Relaxed structures: Ge3Si4C3

In Ge3Si4C3, every Si atom was replaced by Sn or Pb. Each began in the structure of Ge3Si4C3, and the atoms and the lattice relaxed within its symmetry.

Ge3Si4C3 (R3m), unstable to distortion according to a learned potential, relaxed in r2SCAN (VASP):
{"group": "R3m", "cell": {"a": 3.15, "c": 50.972}, "sites": [["C", "3a", 0, 0, 0.0868], ["C", "3a", 0, 0, 0.3143], ["C", "3a", 0, 0, 0.3463], ["Ge", "3a", 0, 0, 0.1262], ["Ge", "3a", 0, 0, 0.557], ["Ge", "3a", 0, 0, 0.7397], ["Si", "3a", 0, 0, 0.4969], ["Si", "3a", 0, 0, 0.6923], ["Si", "3a", 0, 0, 0.9222], ["Si", "3a", 0, 0, 0.9683]]}

Ge3Si4C3 (R3m), unstable to distortion according to a learned potential, relaxed in PBEsol (VASP):
{"group": "R3m", "cell": {"a": 3.093, "c": 51.244}, "sites": [["C", "3a", 0, 0, 0.0876], ["C", "3a", 0, 0, 0.3154], ["C", "3a", 0, 0, 0.3467], ["Ge", "3a", 0, 0, 0.1264], ["Ge", "3a", 0, 0, 0.5513], ["Ge", "3a", 0, 0, 0.7401], ["Si", "3a", 0, 0, 0.4977], ["Si", "3a", 0, 0, 0.6929], ["Si", "3a", 0, 0, 0.9229], ["Si", "3a", 0, 0, 0.969]]}

Ge3Sn4C3 (R3m), unstable to distortion according to a learned potential, relaxed in PBEsol (VASP):
{"group": "R3m", "cell": {"a": 3.295, "c": 60.195}, "sites": [["C", "3a", 0, 0, 0.6532], ["C", "3a", 0, 0, 0.6764], ["C", "3a", 0, 0, 0.913], ["Ge", "3a", 0, 0, 0.2562], ["Ge", "3a", 0, 0, 0.4556], ["Ge", "3a", 0, 0, 0.8787], ["Sn", "3a", 0, 0, 0.0297], ["Sn", "3a", 0, 0, 0.0831], ["Sn", "3a", 0, 0, 0.3017], ["Sn", "3a", 0, 0, 0.5023]]}

Ge3Pb4C3 (R3m), unstable to distortion according to a learned potential, relaxed in PBEsol (VASP):
{"group": "R3m", "cell": {"a": 3.358, "c": 64.605}, "sites": [["C", "3a", 0, 0, 0.6545], ["C", "3a", 0, 0, 0.6748], ["C", "3a", 0, 0, 0.9106], ["Ge", "3a", 0, 0, 0.2529], ["Ge", "3a", 0, 0, 0.4572], ["Ge", "3a", 0, 0, 0.879], ["Pb", "3a", 0, 0, 0.0306], ["Pb", "3a", 0, 0, 0.0879], ["Pb", "3a", 0, 0, 0.2995], ["Pb", "3a", 0, 0, 0.5031]]}
